Cubic PtAuCu6 from first principles

PtAuCu6 was modelled from AuCu3 (Pm-3m) by replacing 50% of the Au by Pt in an ordered pattern.

How was it computed?
VASP relaxed the cell in PBEsol, with PBE PAW potentials (Cu, Pt, Au), a 500 eV cutoff, Gaussian smearing of 0.1 eV. A copy was also relaxed with the machine-learned potential PET-OMAD-S.

Computing times, on virtual CPUs of a shared server
Method | k-points | One run
PBEsol (VASP) | 9×9×9 | 1.8 min on 1 CPU
LAK (VASP) | 9×9×9 | 6.7 min on 2 CPUs
PET-OMAD-S | n/a | under 1 s on 1 CPU
One run is the wall time to compute the 8-atom cell from scratch, at fixed geometry with those k-points, plus any analysis of its bands, orbitals and charges, which differs between methods.

The thermal expansion is from quasi-harmonic theory to first order, for the perfect crystal. Against 85 measured crystals, PBEsol's mean coefficient was typically 8% off in insulators and 12% in metals, mostly too low, and one time in ten a quarter off or more. The phonons were computed in supercells, with k-meshes of their own and a smearing of 0.3 eV. The learned potential's expansion is only a rough guide: typically 10% off PBEsol's, and at times a third or more. A metal's electrons add a small part, which the learned potential leaves out. The heat capacity is that of harmonic phonons and any free electrons at the static lattice, with the work of expansion. Against 97 measured crystals, PBEsol's heat capacity was typically 1.5% off, and one time in ten 5% or more.

Where are the atoms?
data_PtAuCu6
_symmetry_space_group_name_H-M 'Fm-3m'
_symmetry_Int_Tables_number 225
_cell_length_a 7.379
_cell_length_b 7.379
_cell_length_c 7.379
_cell_angle_alpha 90
_cell_angle_beta 90
_cell_angle_gamma 90
loop_
_atom_site_label
_atom_site_fract_x
_atom_site_fract_y
_atom_site_fract_z
Cu1 0 0.25 0.25
Pt1 0 0 0
Au1 0 0 0.5

What does the calculation predict?
Property | Method and value
Formation energy (eV/atom) | PBEsol gives −0.105, PET-OMAD-S gives −0.099
Volume per atom (Å³) | PBEsol gives 12.56, PET-OMAD-S gives 12.52
Mean linear thermal expansion coefficient at 300 K (10⁻⁶/K) | PBEsol gives 12.2, PET-OMAD-S gives 15.5
Heat capacity at constant pressure at 300 K (J/(K·mol of atoms)) | PBEsol gives 24.4, PET-OMAD-S gives 24.6

It has no band gap in PBEsol.

What is known of its stability?
At 0 K, PBEsol finds no imaginary vibration at the zone centre. Its PBEsol energy of mixing from AuCu3 and PtCu3 in the Pm-3m structure is −14 meV/atom.